Relaxed structures: Al4GaN5

One point defect at a time was put into Al4GaN5: Ga vacancy; Al vacancy (site 2 of 4); Ga-on-Al antisite (site 2 of 4). The perfect cell has 40 atoms. Its lattice was held, and the atoms relaxed.

A neutral Al vacancy (site 2 of 4) in Al4GaN5 (R3m), 40-atom cell, spin-polarized, relaxed in PBEsol (VASP):
{"group": "R3m", "cell": {"a": 6.225, "c": 38.118}, "sites": [["Al", "3a", 0, 0, 0.2998], ["Al", "3a", 0, 0, 0.5022], ["Al", "3a", 0, 0, 0.8999], ["Al", "9b", 0.0006, 0.5003, 0.9005], ["Al", "9b", 0.0007, 0.5003, 0.2995], ["Al", "9b", 0.0062, 0.5031, 0.6979], ["Al", "9b", 0.167, 0.3341, 0.8344], ["Ga", "3a", 0, 0, 0.0995], ["Ga", "9b", 0.0018, 0.5009, 0.1005], ["N", "3a", 0, 0, 0.0484], ["N", "3a", 0, 0, 0.2502], ["N", "3a", 0, 0, 0.4533], ["N", "3a", 0, 0, 0.6447], ["N", "3a", 0, 0, 0.85], ["N", "9b", 0.0011, 0.5006, 0.649], ["N", "9b", 0.0014, 0.5007, 0.8508], ["N", "9b", 0.0447, 0.5223, 0.0509], ["N", "9b", 0.1671, 0.3343, 0.7847], ["N", "9b", 0.1675, 0.3349, 0.5828]]}

A neutral Ga-on-Al antisite (site 2 of 4) in Al4GaN5 (R3m), 40-atom cell, relaxed in PBEsol (VASP):
{"group": "R3m", "cell": {"a": 6.225, "c": 38.118}, "sites": [["Al", "3a", 0, 0, 0.2998], ["Al", "3a", 0, 0, 0.5011], ["Al", "3a", 0, 0, 0.9], ["Al", "9b", 0.0003, 0.5001, 0.9002], ["Al", "9b", 0.0005, 0.5002, 0.6993], ["Al", "9b", 0.1668, 0.3336, 0.8342], ["Al", "9b", 0.1673, 0.3345, 0.6328], ["Ga", "3a", 0, 0, 0.0999], ["Ga", "3a", 0, 0, 0.6992], ["Ga", "9b", 0.0008, 0.5004, 0.1002], ["N", "3a", 0, 0, 0.0486], ["N", "3a", 0, 0, 0.2501], ["N", "3a", 0, 0, 0.4518], ["N", "3a", 0, 0, 0.6481], ["N", "3a", 0, 0, 0.8503], ["N", "9b", 0.0003, 0.5001, 0.6495], ["N", "9b", 0.0003, 0.5002, 0.8505], ["N", "9b", 0.007, 0.5035, 0.0491], ["N", "9b", 0.1668, 0.3336, 0.7847], ["N", "9b", 0.167, 0.3339, 0.5831]]}
